Relaxed structures: BaCaW2O8

In BaCaW2O8, one Ca atom in 4 was replaced by Sr, Y or In. All runs used one cell of 48 atoms, in which the atoms and the lattice relaxed.

Sr substituting for Ca in BaCaW2O8 (I-4), 1 in 4, relaxed in r2SCAN:
{"group": "I-4", "cell": {"a": 7.762, "c": 24.146}, "sites": [["Ba", "8g", 0.2488, 0.7512, 0.6259], ["Ca", "2b", 0, 0, 0.5], ["Ca", "2c", 0, 0.5, 0.25], ["Ca", "2d", 0, 0.5, 0.75], ["O", "8g", 0.0354, 0.1903, 0.79], ["O", "8g", 0.0356, 0.1912, 0.2892], ["O", "8g", 0.041, 0.6874, 0.0409], ["O", "8g", 0.0428, 0.6915, 0.5381], ["O", "8g", 0.0665, 0.3065, 0.6703], ["O", "8g", 0.0681, 0.3098, 0.1689], ["O", "8g", 0.0718, 0.8025, 0.9143], ["O", "8g", 0.0721, 0.8125, 0.415], ["Sr", "2a", 0, 0, 0], ["W", "4e", 0, 0, 0.2498], ["W", "4f", 0, 0.5, 0.0006], ["W", "8g", 0.2478, 0.2486, 0.6282]]}

Sr substituting for Ca in BaCaW2O8 (I-4), 1 in 4, relaxed in PBEsol:
{"group": "I-4", "cell": {"a": 7.719, "c": 23.922}, "sites": [["Ba", "8g", 0.2488, 0.7512, 0.6259], ["Ca", "2b", 0, 0, 0.5], ["Ca", "2c", 0, 0.5, 0.25], ["Ca", "2d", 0, 0.5, 0.75], ["O", "8g", 0.0342, 0.1918, 0.7906], ["O", "8g", 0.0344, 0.1928, 0.2898], ["O", "8g", 0.0404, 0.689, 0.0413], ["O", "8g", 0.0423, 0.6931, 0.5386], ["O", "8g", 0.0643, 0.3054, 0.6708], ["O", "8g", 0.0658, 0.3086, 0.1694], ["O", "8g", 0.0701, 0.8012, 0.9147], ["O", "8g", 0.0704, 0.8114, 0.4153], ["Sr", "2a", 0, 0, 0], ["W", "4e", 0, 0, 0.2498], ["W", "4f", 0, 0.5, 0.0005], ["W", "8g", 0.2478, 0.2486, 0.6285]]}

Y substituting for Ca in BaCaW2O8 (I-4), 1 in 4, spin-polarized, relaxed in r2SCAN:
{"group": "I-4", "cell": {"a": 7.697, "c": 23.935}, "sites": [["Ba", "8g", 0.2475, 0.248, 0.3764], ["Ca", "2b", 0, 0, 0.5], ["Ca", "2c", 0, 0.5, 0.25], ["Ca", "2d", 0, 0.5, 0.75], ["O", "8g", 0.0341, 0.6971, 0.5382], ["O", "8g", 0.0376, 0.1918, 0.2893], ["O", "8g", 0.0382, 0.1932, 0.79], ["O", "8g", 0.0385, 0.7101, 0.0345], ["O", "8g", 0.0636, 0.8161, 0.9179], ["O", "8g", 0.0673, 0.3064, 0.1676], ["O", "8g", 0.0703, 0.3099, 0.6664], ["O", "8g", 0.0706, 0.8001, 0.4181], ["W", "4e", 0, 0, 0.2494], ["W", "4f", 0, 0.5, 0.0005], ["W", "8g", 0.2464, 0.7534, 0.8757], ["Y", "2a", 0, 0, 0]]}

Y substituting for Ca in BaCaW2O8 (I-4), 1 in 4, spin-polarized, relaxed in PBEsol:
{"group": "I-4", "cell": {"a": 7.657, "c": 23.701}, "sites": [["Ba", "8g", 0.2475, 0.2483, 0.3764], ["Ca", "2b", 0, 0, 0.5], ["Ca", "2c", 0, 0.5, 0.25], ["Ca", "2d", 0, 0.5, 0.75], ["O", "8g", 0.0327, 0.6977, 0.5389], ["O", "8g", 0.0367, 0.1932, 0.2898], ["O", "8g", 0.0372, 0.1949, 0.7905], ["O", "8g", 0.0378, 0.7112, 0.035], ["O", "8g", 0.0617, 0.8152, 0.9185], ["O", "8g", 0.0655, 0.3053, 0.168], ["O", "8g", 0.0684, 0.3086, 0.6667], ["O", "8g", 0.0686, 0.7979, 0.4189], ["W", "4e", 0, 0, 0.2493], ["W", "4f", 0, 0.5, 0.0007], ["W", "8g", 0.2464, 0.7534, 0.8758], ["Y", "2a", 0, 0, 0]]}

In substituting for Ca in BaCaW2O8 (I-4), 1 in 4, spin-polarized, relaxed in r2SCAN:
{"group": "I-4", "cell": {"a": 7.742, "c": 24.0}, "sites": [["Ba", "8g", 0.2496, 0.25, 0.875], ["Ca", "2b", 0, 0, 0.5], ["Ca", "2c", 0, 0.5, 0.25], ["Ca", "2d", 0, 0.5, 0.75], ["In", "2a", 0, 0, 0], ["O", "8g", 0.0368, 0.6908, 0.0401], ["O", "8g", 0.0368, 0.1914, 0.7896], ["O", "8g", 0.0371, 0.1916, 0.2896], ["O", "8g", 0.0376, 0.6921, 0.5392], ["O", "8g", 0.0687, 0.3072, 0.6681], ["O", "8g", 0.0688, 0.3088, 0.1678], ["O", "8g", 0.0691, 0.8091, 0.417], ["O", "8g", 0.0695, 0.8062, 0.9168], ["W", "4e", 0, 0, 0.2501], ["W", "4f", 0, 0.5, 0.5], ["W", "8g", 0.249, 0.7505, 0.3743]]}

In substituting for Ca in BaCaW2O8 (I-4), 1 in 4, spin-polarized, relaxed in PBEsol:
{"group": "I-4", "cell": {"a": 7.704, "c": 23.767}, "sites": [["Ba", "8g", 0.2496, 0.25, 0.875], ["Ca", "2b", 0, 0, 0.5], ["Ca", "2c", 0, 0.5, 0.25], ["Ca", "2d", 0, 0.5, 0.75], ["In", "2a", 0, 0, 0], ["O", "8g", 0.0358, 0.1927, 0.7901], ["O", "8g", 0.0358, 0.6923, 0.0406], ["O", "8g", 0.036, 0.1931, 0.2902], ["O", "8g", 0.0368, 0.6936, 0.5398], ["O", "8g", 0.0667, 0.3058, 0.6687], ["O", "8g", 0.0669, 0.3076, 0.1683], ["O", "8g", 0.0672, 0.8081, 0.4175], ["O", "8g", 0.0677, 0.8043, 0.9172], ["W", "4e", 0, 0, 0.2501], ["W", "4f", 0, 0.5, 0.5001], ["W", "8g", 0.2488, 0.7506, 0.3742]]}
